Relaxed structures: HfZr2TiO8

In HfZr2TiO8, one Ti atom in 4 was replaced by V or Nb. All runs used one cell of 48 atoms, in which the atoms and the lattice relaxed.

V substituting for Ti in HfZr2TiO8 (I-42m), 1 in 4, spin-polarized, relaxed in PBE (Quantum ESPRESSO):
{"group": "I-4m2", "cell": {"a": 7.157, "c": 21.091}, "sites": [["Hf", "4e", 0, 0, 0.2501], ["Hf", "4f", 0, 0.5, 0.5008], ["O", "8i", 0, 0.2054, 0.829], ["O", "8i", 0, 0.2057, 0.3293], ["O", "8i", 0, 0.2214, 0.4565], ["O", "8i", 0, 0.2229, 0.9549], ["O", "8i", 0, 0.2761, 0.7053], ["O", "8i", 0, 0.2763, 0.2051], ["O", "8i", 0, 0.2966, 0.0788], ["O", "8i", 0, 0.2968, 0.5799], ["Ti", "2a", 0, 0, 0], ["Ti", "2c", 0, 0.5, 0.25], ["Ti", "2d", 0, 0.5, 0.75], ["V", "2b", 0, 0, 0.5], ["Zr", "16j", 0.2499, 0.25, 0.875]]}
